Relaxed structures: Ge2Sb2Te5

Films of Ge2Sb2Te5 with (010) faces were cut to different thicknesses. Each has the bulk's composition, and bare surfaces. Indices refer to the conventional cell of the ordered crystal (Cm). On the tetragonal axes of the simpler crystal in which Ge and Sb aren't told apart, (010) is of the type {001}. The in-plane lattice was held at the bulk's, and all atoms relaxed.

The (010) surface of Ge2Sb2Te5 (Cm), 6.0 Å film, relaxed in r2SCAN (VASP):
18
Lattice="9.821 -0.0705 0 -0.1178 9.5851 0 0 0 16.0054" pbc="T T F"
Te 0.849 6.853 6.261
Te 8.69 2.822 6.523
Te 6.573 8.694 6.522
Te 2.842 0.96 6.616
Te 4.749 4.774 6.598
Sb 8.049 5.694 6.596
Sb 1.897 3.81 6.741
Ge 0.048 9.459 6.73
Ge 3.981 7.461 6.803
Ge 8.95 2.633 9.203
Ge 5.018 4.631 9.276
Sb 6.748 8.568 9.264
Te 9.719 -0.054 9.407
Sb 3.197 0.937 9.41
Te 7.694 5.717 9.39
Te 1.721 3.936 9.483
Te 3.72 7.65 9.483
Te 5.818 2.025 9.744

The (010) surface of Ge2Sb2Te5 (Cm), 12.0 Å film, relaxed in r2SCAN (VASP):
36
Lattice="9.821 -0.0705 0 -0.1178 9.5851 0 0 0 22.0162" pbc="T T F"
Te 0.836 6.874 6.176
Te 2.817 0.947 6.416
Te 8.704 2.835 6.377
Te 6.576 8.674 6.368
Te 4.748 4.79 6.456
Sb 8.052 5.683 6.465
Sb 1.899 3.756 6.579
Ge 0.035 9.469 6.61
Ge 4.018 7.457 6.68
Ge 8.957 2.668 9.1
Sb 6.762 8.562 9.133
Ge 4.993 4.611 9.163
Te 9.723 -0.013 9.312
Sb 3.208 0.928 9.257
Te 1.717 3.955 9.345
Te 7.658 5.704 9.291
Te 3.734 7.656 9.387
Te 5.826 2.015 9.549
Te 0.856 6.842 12.468
Te 8.703 2.828 12.629
Te 2.807 0.947 12.726
Te 4.754 4.814 12.704
Te 6.568 8.712 12.671
Sb 8.06 5.685 12.759
Sb 1.91 3.805 12.883
Ge 3.988 7.495 12.916
Ge 0.024 9.439 12.854
Ge 8.988 2.629 15.337
Ge 5.004 4.641 15.406
Sb 6.751 8.513 15.437
Te 9.718 -0.038 15.56
Sb 3.201 0.925 15.551
Te 1.725 3.916 15.648
Te 7.668 5.705 15.6
Te 3.735 7.663 15.64
Te 5.805 2.047 15.841
